Crystal record: Ni8GeSi7 (Pm)

The starting structure is that of NiSi (Pnma), with 1/8 of the Si replaced by Ge in one ordered arrangement.

Method
PBE: plane-wave DFT, gave the structure
PET-OMat-S: machine-learned potential, relaxed for itself
r2SCAN: meta-GGA DFT, relaxed for itself

Computing times, on virtual CPUs of a shared Intel Xeon (Granite Rapids) server
Method | k-points | One run
PBE | 6×9×3 | 3.5 min on 2 CPUs
r2SCAN | 6×9×3 | 82 s on 4 CPUs
PET-OMat-S | n/a | under 1 s on 1 CPU
One run is the wall time to compute the 16-atom cell from scratch, at fixed geometry with those k-points, plus any analysis of its bands, orbitals and charges, which differs between methods.

The density of states is a broadened average over interpolated bands, and can be 20% or more from the value at the Fermi level itself. The properties listed below are for a state with no moment on Ni.

Structure
The crystal is monoclinic (Pm). Its primitive cell in POSCAR format:
Ni8GeSi7
1.0
-0.0036 5.2328 0
0 0 3.3562
11.3033 0 0
Si Ni Ge
7 8 1
Direct
0.8209 0.5 0.2937
0.1804 0 0.2111
0.3214 0.5 0.4586
0.6835 0 0.044
0.8198 0.5 0.7878
0.1808 0 0.7073
0.6804 0 0.5408
0.5086 0 0.3452
0.4943 0.5 0.1595
0.0088 0 0.4069
0.9872 0.5 0.0983
0.5141 0 0.839
0.4925 0.5 0.6539
0.9966 0 0.9031
0.9935 0.5 0.5932
0.317 0.5 0.9576

Stability
At 0 K, PET-OMat-S finds no imaginary vibration in a supercell of 64 atoms.

Properties
Property | Method and value
Formation energy (eV/atom) | PBE gives −0.473, PET-OMat-S gives −0.449, r2SCAN gives −0.443
Volume per atom (Å³) | PBE gives 12.41, PET-OMat-S gives 12.31, r2SCAN gives 12.07
Bulk modulus (GPa) | PET-OMat-S gives 160
Density of states within 0.4 eV of E_F (states/eV per atom) | PBE gives 0.29, r2SCAN gives 0.26

It has no band gap in PBE. The tight-binding model GFN1-xTB disagrees on the volume per atom, giving 13.83 Å³.